Relaxed structures: CsPbF3

Superlattices of CsPbF3 and CsCdF3 were built with (111) interfaces. Each has n planes of Pb and then n of Cd, and n was varied. Each stands free: its atoms and lattice relaxed, so the two kinds of layer share one in-plane lattice. The two pure crystals are given unstrained, in the same structure.

Cs2CdPbF6 (Fm-3m), 1 + 1 superlattice, relaxed in LDA (CP2K):
{"group": "Fm-3m", "cell": {"a": 9.114}, "sites": [["Cd", "4a", 0, 0, 0], ["Cs", "8c", 0.25, 0.25, 0.25], ["F", "24e", 0, 0, 0.2418], ["Pb", "4b", 0, 0, 0.5]]}

Cs2CdPbF6 (R-3m), 2 + 2 superlattice, relaxed in LDA (CP2K):
{"group": "R-3m", "cell": {"a": 6.431, "c": 31.694}, "sites": [["Cd", "6c", 0, 0, 0.128], ["Cs", "3a", 0, 0, 0], ["Cs", "3b", 0, 0, 0.5], ["Cs", "6c", 0, 0, 0.2463], ["F", "9d", 0, 0.5, 0.5], ["F", "9e", 0, 0.5, 0], ["F", "18h", 0.0151, 0.5075, 0.7538], ["Pb", "6c", 0, 0, 0.3779]]}

CsCdF3 (Pm-3m), relaxed in LDA (CP2K):
{"group": "Pm-3m", "cell": {"a": 4.413}, "sites": [["Cd", "1a", 0, 0, 0], ["Cs", "1b", 0.5, 0.5, 0.5], ["F", "3d", 0, 0, 0.5]]}
